Relaxed structures: Pt3Au2

The outermost plane of Pt on both faces of a (0001) film of Pt3Au2 was replaced by Ni, Cu or Pd. The film has 5 atoms in its cell. They relaxed, at the in-plane lattice that an earlier step gave it.

A (0001) film of Pt3Au2, about 12 Å thick ({111} on the underlying cubic axes), relaxed in PBEsol (VASP) (doubtful):
5
Lattice="2.7957 0 0 -1.3978 2.4211 0 0 0 22.3667" pbc="T T F"
Pt 0 0 6.497
Au 1.398 0.807 8.838
Pt 0 1.614 11.183
Au 0 0 13.528
Pt 1.398 0.807 15.869

A (0001) film of Pt3Au2, about 12 Å thick ({111} on the underlying cubic axes), relaxed in vdW-DF3-opt2 (Quantum ESPRESSO):
5
Lattice="2.7957 0 0 -1.3978 2.4211 0 0 0 22.3667" pbc="T T F"
Pt 0 0 6.409
Au 1.398 0.807 8.793
Pt 0 1.614 11.183
Au 0 0 13.573
Pt 1.398 0.807 15.957

A (0001) film of Pt3Au2, about 12 Å thick ({111} on the underlying cubic axes), relaxed in LDA (Quantum ESPRESSO):
5
Lattice="2.7957 0 0 -1.3978 2.4211 0 0 0 22.3667" pbc="T T F"
Pt 0 0 6.574
Au 1.398 0.807 8.879
Pt 0 1.614 11.183
Au 0 0 13.487
Pt 1.398 0.807 15.792

A (0001) film of Pt3Au2, about 12 Å thick ({111} on the underlying cubic axes), relaxed in r2SCAN (GPAW):
5
Lattice="2.7957 0 0 -1.3978 2.4211 0 0 0 22.3667" pbc="T T F"
Pt 0 0 6.362
Au 1.398 0.807 8.767
Pt 0 1.614 11.183
Au 0 0 13.6
Pt 1.398 0.807 16.005

A (0001) film of Pt3Au2, about 12 Å thick ({111} on the underlying cubic axes), with Ni for the outermost Pt, spin-polarized, relaxed in PBEsol (VASP) (doubtful):
5
Lattice="2.7957 0 0 -1.3978 2.4211 0 0 0 22.3718" pbc="T T F"
Ni 0 0 6.772
Au 1.398 0.807 8.83
Pt 0 1.614 11.186
Au 0 0 13.542
Ni 1.398 0.807 15.6

A (0001) film of Pt3Au2, about 12 Å thick ({111} on the underlying cubic axes), with Ni for the outermost Pt, spin-polarized, relaxed in LDA (Quantum ESPRESSO):
5
Lattice="2.7957 0 0 -1.3978 2.4211 0 0 0 22.3718" pbc="T T F"
Ni 0 0 6.857
Au 1.398 0.807 8.868
Pt 0 1.614 11.186
Au 0 0 13.504
Ni 1.398 0.807 15.515

A (0001) film of Pt3Au2, about 12 Å thick ({111} on the underlying cubic axes), with Ni for the outermost Pt, spin-polarized, relaxed in r2SCAN (GPAW) (doubtful):
5
Lattice="2.7957 0 0 -1.3978 2.4211 0 0 0 22.3718" pbc="T T F"
Ni 0 0 6.621
Au 1.398 0.807 8.762
Pt 0 1.614 11.186
Au 0 0 13.61
Ni 1.398 0.807 15.751

A (0001) film of Pt3Au2, about 12 Å thick ({111} on the underlying cubic axes), with Cu for the outermost Pt, relaxed in PBEsol (VASP) (doubtful):
5
Lattice="2.7957 0 0 -1.3978 2.4211 0 0 0 22.3718" pbc="T T F"
Cu 0 0 6.741
Au 1.398 0.807 8.824
Pt 0 1.614 11.186
Au 0 0 13.548
Cu 1.398 0.807 15.631

A (0001) film of Pt3Au2, about 12 Å thick ({111} on the underlying cubic axes), with Cu for the outermost Pt, relaxed in LDA (Quantum ESPRESSO):
5
Lattice="2.7957 0 0 -1.3978 2.4211 0 0 0 22.3718" pbc="T T F"
Cu 0 0 6.832
Au 1.398 0.807 8.864
Pt 0 1.614 11.186
Au 0 0 13.507
Cu 1.398 0.807 15.54

A (0001) film of Pt3Au2, about 12 Å thick ({111} on the underlying cubic axes), with Cu for the outermost Pt, relaxed in r2SCAN (GPAW):
5
Lattice="2.7957 0 0 -1.3978 2.4211 0 0 0 22.3718" pbc="T T F"
Cu 0 0 6.625
Au 1.398 0.807 8.755
Pt 0 1.614 11.186
Au 0 0 13.617
Cu 1.398 0.807 15.747

A (0001) film of Pt3Au2, about 12 Å thick ({111} on the underlying cubic axes), with Pd for the outermost Pt, relaxed in PBEsol (VASP) (doubtful):
5
Lattice="2.7957 0 0 -1.3978 2.4211 0 0 0 22.3718" pbc="T T F"
Pd 0 0 6.541
Au 1.398 0.807 8.834
Pt 0 1.614 11.186
Au 0 0 13.538
Pd 1.398 0.807 15.83

A (0001) film of Pt3Au2, about 12 Å thick ({111} on the underlying cubic axes), with Pd for the outermost Pt, relaxed in vdW-DF3-opt2 (Quantum ESPRESSO):
5
Lattice="2.7957 0 0 -1.3978 2.4211 0 0 0 22.3718" pbc="T T F"
Pd 0 0 6.451
Au 1.398 0.807 8.788
Pt 0 1.614 11.186
Au 0 0 13.584
Pd 1.398 0.807 15.921

A (0001) film of Pt3Au2, about 12 Å thick ({111} on the underlying cubic axes), with Pd for the outermost Pt, relaxed in LDA (Quantum ESPRESSO):
5
Lattice="2.7957 0 0 -1.3978 2.4211 0 0 0 22.3718" pbc="T T F"
Pd 0 0 6.617
Au 1.398 0.807 8.874
Pt 0 1.614 11.186
Au 0 0 13.498
Pd 1.398 0.807 15.755

A (0001) film of Pt3Au2, about 12 Å thick ({111} on the underlying cubic axes), with Pd for the outermost Pt, relaxed in r2SCAN (GPAW):
5
Lattice="2.7957 0 0 -1.3978 2.4211 0 0 0 22.3718" pbc="T T F"
Pd 0 0 6.408
Au 1.398 0.807 8.763
Pt 0 1.614 11.186
Au 0 0 13.609
Pd 1.398 0.807 15.963
